Relaxed structures: MoIrZn

In MoIrZn, every Ir atom was replaced by Cu, Pt or Au. Each began in the structure of MoIrZn, and the atoms and the lattice relaxed within its symmetry.

MoIrZn (P4mm), relaxed in PBEsol (our DFT code):
{"group": "P4mm", "cell": {"a": 2.776, "c": 11.055}, "sites": [["Ir", "1b", 0.5, 0.5, 0.164], ["Ir", "1b", 0.5, 0.5, 0.5051], ["Mo", "1a", 0, 0, 0.3434], ["Mo", "1a", 0, 0, 0.9977], ["Zn", "1a", 0, 0, 0.6662], ["Zn", "1b", 0.5, 0.5, 0.8265]]}

MoIrZn (P4mm), relaxed in AM05 (VASP):
{"group": "P4mm", "cell": {"a": 2.773, "c": 11.053}, "sites": [["Ir", "1b", 0.5, 0.5, 0.1643], ["Ir", "1b", 0.5, 0.5, 0.5047], ["Mo", "1a", 0, 0, 0.3432], ["Mo", "1a", 0, 0, 0.9982], ["Zn", "1a", 0, 0, 0.6658], ["Zn", "1b", 0.5, 0.5, 0.8267]]}

MoIrZn (P4mm), relaxed in r2SCAN+SOC (our DFT code):
{"group": "P4mm", "cell": {"a": 2.79, "c": 11.099}, "sites": [["Ir", "1b", 0.5, 0.5, 0.164], ["Ir", "1b", 0.5, 0.5, 0.5061], ["Mo", "1a", 0, 0, 0.3438], ["Mo", "1a", 0, 0, 0.9975], ["Zn", "1a", 0, 0, 0.6657], ["Zn", "1b", 0.5, 0.5, 0.8259]]}

MoIrZn (P4mm), relaxed in MS1 (VASP):
{"group": "P4mm", "cell": {"a": 2.772, "c": 11.119}, "sites": [["Ir", "1b", 0.5, 0.5, 0.1649], ["Ir", "1b", 0.5, 0.5, 0.5048], ["Mo", "1a", 0, 0, 0.3433], ["Mo", "1a", 0, 0, 0.999], ["Zn", "1a", 0, 0, 0.6644], ["Zn", "1b", 0.5, 0.5, 0.8267]]}

MoIrZn (P4mm), relaxed in HSE06 (our DFT code):
{"group": "P4mm", "cell": {"a": 2.781, "c": 11.171}, "sites": [["Ir", "1b", 0.5, 0.5, 0.1646], ["Ir", "1b", 0.5, 0.5, 0.5027], ["Mo", "1a", 0, 0, 0.0012], ["Mo", "1a", 0, 0, 0.3431], ["Zn", "1a", 0, 0, 0.6614], ["Zn", "1b", 0.5, 0.5, 0.83]]}

MoIrZn (P4mm), relaxed in HISS+SOC (our DFT code):
{"group": "P4mm", "cell": {"a": 2.77, "c": 11.129}, "sites": [["Ir", "1b", 0.5, 0.5, 0.1644], ["Ir", "1b", 0.5, 0.5, 0.5039], ["Mo", "1a", 0, 0, 0.0007], ["Mo", "1a", 0, 0, 0.3433], ["Zn", "1a", 0, 0, 0.6618], ["Zn", "1b", 0.5, 0.5, 0.8288]]}

MoIrZn (P4mm), relaxed in LDA (SIESTA):
{"group": "P4mm", "cell": {"a": 2.766, "c": 10.823}, "sites": [["Ir", "1b", 0.5, 0.5, 0.1628], ["Ir", "1b", 0.5, 0.5, 0.5089], ["Mo", "1a", 0, 0, 0.3445], ["Mo", "1a", 0, 0, 0.9941], ["Zn", "1a", 0, 0, 0.6706], ["Zn", "1b", 0.5, 0.5, 0.8221]]}

MoCuZn (P4mm), relaxed in PBEsol (our DFT code):
{"group": "P4mm", "cell": {"a": 2.602, "c": 11.84}, "sites": [["Cu", "1b", 0.5, 0.5, 0.1699], ["Cu", "1b", 0.5, 0.5, 0.5066], ["Mo", "1a", 0, 0, 0.0019], ["Mo", "1a", 0, 0, 0.3388], ["Zn", "1a", 0, 0, 0.6583], ["Zn", "1b", 0.5, 0.5, 0.8274]]}

MoCuZn (P4mm), relaxed in AM05 (VASP):
{"group": "P4mm", "cell": {"a": 2.601, "c": 11.842}, "sites": [["Cu", "1b", 0.5, 0.5, 0.1699], ["Cu", "1b", 0.5, 0.5, 0.5063], ["Mo", "1a", 0, 0, 0.0022], ["Mo", "1a", 0, 0, 0.3386], ["Zn", "1a", 0, 0, 0.6584], ["Zn", "1b", 0.5, 0.5, 0.8277]]}

MoCuZn (P4mm), relaxed in r2SCAN+SOC (our DFT code):
{"group": "P4mm", "cell": {"a": 2.613, "c": 11.924}, "sites": [["Cu", "1b", 0.5, 0.5, 0.1698], ["Cu", "1b", 0.5, 0.5, 0.5073], ["Mo", "1a", 0, 0, 0.0016], ["Mo", "1a", 0, 0, 0.339], ["Zn", "1a", 0, 0, 0.6582], ["Zn", "1b", 0.5, 0.5, 0.8271]]}

MoCuZn (P4mm), relaxed in MS1 (VASP):
{"group": "P4mm", "cell": {"a": 2.62, "c": 11.796}, "sites": [["Cu", "1b", 0.5, 0.5, 0.1713], ["Cu", "1b", 0.5, 0.5, 0.5057], ["Mo", "1a", 0, 0, 0.0031], ["Mo", "1a", 0, 0, 0.3389], ["Zn", "1a", 0, 0, 0.6571], ["Zn", "1b", 0.5, 0.5, 0.827]]}

MoCuZn (P4mm), relaxed in HSE06 (our DFT code):
{"group": "P4mm", "cell": {"a": 2.59, "c": 12.303}, "sites": [["Cu", "1b", 0.5, 0.5, 0.1693], ["Cu", "1b", 0.5, 0.5, 0.5046], ["Mo", "1a", 0, 0, 0.0024], ["Mo", "1a", 0, 0, 0.3375], ["Zn", "1a", 0, 0, 0.6579], ["Zn", "1b", 0.5, 0.5, 0.8313]]}

MoCuZn (P4mm), relaxed in HISS+SOC (our DFT code):
{"group": "P4mm", "cell": {"a": 2.58, "c": 12.275}, "sites": [["Cu", "1b", 0.5, 0.5, 0.1691], ["Cu", "1b", 0.5, 0.5, 0.5055], ["Mo", "1a", 0, 0, 0.0015], ["Mo", "1a", 0, 0, 0.3378], ["Zn", "1a", 0, 0, 0.6583], ["Zn", "1b", 0.5, 0.5, 0.8308]]}

MoPtZn (P4mm), relaxed in PBEsol (our DFT code):
{"group": "P4mm", "cell": {"a": 2.707, "c": 11.877}, "sites": [["Mo", "1a", 0, 0, 0.3403], ["Mo", "1a", 0, 0, 0.9952], ["Pt", "1b", 0.5, 0.5, 0.1667], ["Pt", "1b", 0.5, 0.5, 0.5053], ["Zn", "1a", 0, 0, 0.6663], ["Zn", "1b", 0.5, 0.5, 0.8293]]}

MoPtZn (P4mm), relaxed in AM05 (VASP):
{"group": "P4mm", "cell": {"a": 2.701, "c": 11.891}, "sites": [["Mo", "1a", 0, 0, 0.3401], ["Mo", "1a", 0, 0, 0.9959], ["Pt", "1b", 0.5, 0.5, 0.1671], ["Pt", "1b", 0.5, 0.5, 0.5045], ["Zn", "1a", 0, 0, 0.6657], ["Zn", "1b", 0.5, 0.5, 0.8296]]}

MoPtZn (P4mm), relaxed in r2SCAN+SOC (our DFT code):
{"group": "P4mm", "cell": {"a": 2.718, "c": 11.963}, "sites": [["Mo", "1a", 0, 0, 0.3404], ["Mo", "1a", 0, 0, 0.9951], ["Pt", "1b", 0.5, 0.5, 0.167], ["Pt", "1b", 0.5, 0.5, 0.5059], ["Zn", "1a", 0, 0, 0.6657], ["Zn", "1b", 0.5, 0.5, 0.8289]]}

MoPtZn (P4mm), relaxed in MS1 (VASP):
{"group": "P4mm", "cell": {"a": 2.708, "c": 11.931}, "sites": [["Mo", "1a", 0, 0, 0.34], ["Mo", "1a", 0, 0, 0.9967], ["Pt", "1b", 0.5, 0.5, 0.1675], ["Pt", "1b", 0.5, 0.5, 0.5043], ["Zn", "1a", 0, 0, 0.6637], ["Zn", "1b", 0.5, 0.5, 0.8307]]}

MoPtZn (P4mm), relaxed in HSE06 (our DFT code):
{"group": "P4mm", "cell": {"a": 2.711, "c": 12.093}, "sites": [["Mo", "1a", 0, 0, 0.339], ["Mo", "1a", 0, 0, 0.9988], ["Pt", "1b", 0.5, 0.5, 0.1684], ["Pt", "1b", 0.5, 0.5, 0.5022], ["Zn", "1a", 0, 0, 0.6607], ["Zn", "1b", 0.5, 0.5, 0.8339]]}

MoPtZn (P4mm), relaxed in HISS+SOC (our DFT code):
{"group": "P4mm", "cell": {"a": 2.696, "c": 12.068}, "sites": [["Mo", "1a", 0, 0, 0.3392], ["Mo", "1a", 0, 0, 0.9979], ["Pt", "1b", 0.5, 0.5, 0.1684], ["Pt", "1b", 0.5, 0.5, 0.5034], ["Zn", "1a", 0, 0, 0.6614], ["Zn", "1b", 0.5, 0.5, 0.8327]]}

MoPtZn (P4mm), relaxed in LDA (SIESTA):
{"group": "P4mm", "cell": {"a": 2.692, "c": 11.654}, "sites": [["Mo", "1a", 0, 0, 0.3413], ["Mo", "1a", 0, 0, 0.9917], ["Pt", "1b", 0.5, 0.5, 0.1653], ["Pt", "1b", 0.5, 0.5, 0.5088], ["Zn", "1a", 0, 0, 0.6708], ["Zn", "1b", 0.5, 0.5, 0.8251]]}

MoAuZn (P4mm), relaxed in PBEsol (our DFT code):
{"group": "P4mm", "cell": {"a": 2.708, "c": 12.418}, "sites": [["Au", "1b", 0.5, 0.5, 0.1627], ["Au", "1b", 0.5, 0.5, 0.5108], ["Mo", "1a", 0, 0, 0.3378], ["Mo", "1a", 0, 0, 0.9884], ["Zn", "1a", 0, 0, 0.6747], ["Zn", "1b", 0.5, 0.5, 0.8286]]}

MoAuZn (P4mm), relaxed in AM05 (VASP):
{"group": "P4mm", "cell": {"a": 2.703, "c": 12.42}, "sites": [["Au", "1b", 0.5, 0.5, 0.163], ["Au", "1b", 0.5, 0.5, 0.5103], ["Mo", "1a", 0, 0, 0.3376], ["Mo", "1a", 0, 0, 0.989], ["Zn", "1a", 0, 0, 0.6742], ["Zn", "1b", 0.5, 0.5, 0.8288]]}

MoAuZn (P4mm), relaxed in r2SCAN+SOC (our DFT code):
{"group": "P4mm", "cell": {"a": 2.718, "c": 12.518}, "sites": [["Au", "1b", 0.5, 0.5, 0.1628], ["Au", "1b", 0.5, 0.5, 0.5112], ["Mo", "1a", 0, 0, 0.3379], ["Mo", "1a", 0, 0, 0.9885], ["Zn", "1a", 0, 0, 0.6743], ["Zn", "1b", 0.5, 0.5, 0.8282]]}

MoAuZn (P4mm), relaxed in MS1 (VASP):
{"group": "P4mm", "cell": {"a": 2.719, "c": 12.371}, "sites": [["Au", "1b", 0.5, 0.5, 0.1623], ["Au", "1b", 0.5, 0.5, 0.5104], ["Mo", "1a", 0, 0, 0.3372], ["Mo", "1a", 0, 0, 0.9887], ["Zn", "1a", 0, 0, 0.6762], ["Zn", "1b", 0.5, 0.5, 0.8282]]}

MoAuZn (P4mm), relaxed in HSE06 (our DFT code):
{"group": "P4mm", "cell": {"a": 2.713, "c": 12.685}, "sites": [["Au", "1b", 0.5, 0.5, 0.1633], ["Au", "1b", 0.5, 0.5, 0.5083], ["Mo", "1a", 0, 0, 0.3362], ["Mo", "1a", 0, 0, 0.9912], ["Zn", "1a", 0, 0, 0.6718], ["Zn", "1b", 0.5, 0.5, 0.8322]]}

MoAuZn (P4mm), relaxed in HISS+SOC (our DFT code):
{"group": "P4mm", "cell": {"a": 2.709, "c": 12.565}, "sites": [["Au", "1b", 0.5, 0.5, 0.1637], ["Au", "1b", 0.5, 0.5, 0.5086], ["Mo", "1a", 0, 0, 0.3366], ["Mo", "1a", 0, 0, 0.9911], ["Zn", "1a", 0, 0, 0.6713], ["Zn", "1b", 0.5, 0.5, 0.8317]]}

MoCuZn (P4mm), held on the lattice of MoIrZn, relaxed in r2SCAN (our DFT code):
{"group": "P4mm", "cell": {"a": 2.792, "c": 11.083}, "sites": [["Cu", "1b", 0.5, 0.5, 0.1714], ["Cu", "1b", 0.5, 0.5, 0.5074], ["Mo", "1a", 0, 0, 0.0045], ["Mo", "1a", 0, 0, 0.3403], ["Zn", "1a", 0, 0, 0.6535], ["Zn", "1b", 0.5, 0.5, 0.8258]]}

MoCuZn (P4mm), held on the lattice of MoIrZn, relaxed in PBEsol (our DFT code):
{"group": "P4mm", "cell": {"a": 2.776, "c": 11.055}, "sites": [["Cu", "1b", 0.5, 0.5, 0.1713], ["Cu", "1b", 0.5, 0.5, 0.5063], ["Mo", "1a", 0, 0, 0.0047], ["Mo", "1a", 0, 0, 0.34], ["Zn", "1a", 0, 0, 0.6539], ["Zn", "1b", 0.5, 0.5, 0.8268]]}

MoCuZn (P4mm), held on the lattice of MoIrZn, relaxed in AM05 (VASP):
{"group": "P4mm", "cell": {"a": 2.773, "c": 11.053}, "sites": [["Cu", "1b", 0.5, 0.5, 0.1713], ["Cu", "1b", 0.5, 0.5, 0.5061], ["Mo", "1a", 0, 0, 0.0047], ["Mo", "1a", 0, 0, 0.3399], ["Zn", "1a", 0, 0, 0.6542], ["Zn", "1b", 0.5, 0.5, 0.8268]]}

MoCuZn (P4mm), held on the lattice of MoIrZn, relaxed in r2SCAN+SOC (our DFT code):
{"group": "P4mm", "cell": {"a": 2.79, "c": 11.099}, "sites": [["Cu", "1b", 0.5, 0.5, 0.1714], ["Cu", "1b", 0.5, 0.5, 0.5074], ["Mo", "1a", 0, 0, 0.0044], ["Mo", "1a", 0, 0, 0.3403], ["Zn", "1a", 0, 0, 0.6536], ["Zn", "1b", 0.5, 0.5, 0.8259]]}

MoCuZn (P4mm), held on the lattice of MoIrZn, relaxed in MS1 (VASP):
{"group": "P4mm", "cell": {"a": 2.771, "c": 11.134}, "sites": [["Cu", "1b", 0.5, 0.5, 0.1723], ["Cu", "1b", 0.5, 0.5, 0.5057], ["Mo", "1a", 0, 0, 0.0057], ["Mo", "1a", 0, 0, 0.3404], ["Zn", "1a", 0, 0, 0.6524], ["Zn", "1b", 0.5, 0.5, 0.8265]]}

MoCuZn (P4mm), held on the lattice of MoIrZn, relaxed in HSE06 (our DFT code):
{"group": "P4mm", "cell": {"a": 2.781, "c": 11.172}, "sites": [["Cu", "1b", 0.5, 0.5, 0.1718], ["Cu", "1b", 0.5, 0.5, 0.5047], ["Mo", "1a", 0, 0, 0.006], ["Mo", "1a", 0, 0, 0.3386], ["Zn", "1a", 0, 0, 0.6526], ["Zn", "1b", 0.5, 0.5, 0.8294]]}

MoCuZn (P4mm), held on the lattice of MoIrZn, relaxed in HISS+SOC (our DFT code):
{"group": "P4mm", "cell": {"a": 2.77, "c": 11.13}, "sites": [["Cu", "1b", 0.5, 0.5, 0.1719], ["Cu", "1b", 0.5, 0.5, 0.5059], ["Mo", "1a", 0, 0, 0.0052], ["Mo", "1a", 0, 0, 0.3386], ["Zn", "1a", 0, 0, 0.6531], ["Zn", "1b", 0.5, 0.5, 0.8284]]}
